Crystal record: In3Ga2As4Sb (Imm2)

The starting structure is that of InAs (F-43m), with 1/5 of the As replaced by Sb and 2/5 of the In replaced by Ga in one ordered arrangement.

The geometry is from PBEsol (Quantum ESPRESSO, 50 Ry cutoff) under symmetry constraints. Values from the machine-learned potential MACE-MPA-0 follow a separate relaxation.

Computing times, on virtual CPUs of a shared server
Method | k-points | One run
PBEsol (Quantum ESPRESSO) | 6×6×6 | 8.9 min on 8 CPUs
r2SCAN (VASP) | 6×6×6 | not given
MACE-MPA-0 | n/a | under 1 s on 1 CPU
One run is the wall time to compute the 10-atom cell from scratch, at fixed geometry with those k-points, plus any analysis of its bands, orbitals and charges, which differs between methods.

The crystal is orthorhombic, Imm2 (No. 44), with a = 4.238 Å, b = 4.256 Å, c = 30.051 Å. Its sites are Ga 2b (0, 1/2, 0.0484), 2b (0, 1/2, 0.2540); As 2a (0, 0, 0.0045), 2a (0, 0, 0.5927), 2a (0, 0, 0.7986), 2a (0, 0, 0.4016); In 2b (1/2, 0, 0.1441), 2b (1/2, 0, 0.3502), 2b (0, 1/2, 0.4527); Sb 2a (0, 0, 0.2031).

At 0 K, local-orbital PBE in the program SIESTA finds no imaginary vibration at the zone centre.

Formation energy (eV/atom): PBEsol gives −0.181, MACE-MPA-0 gives −0.232
Volume per atom (Å³): PBEsol gives 27.10, MACE-MPA-0 gives 28.58
Bulk modulus (GPa): MACE-MPA-0 gives 51
Highest TO phonon at Γ (cm⁻¹): MACE-MPA-0 gives 223

It has no band gap in PBEsol.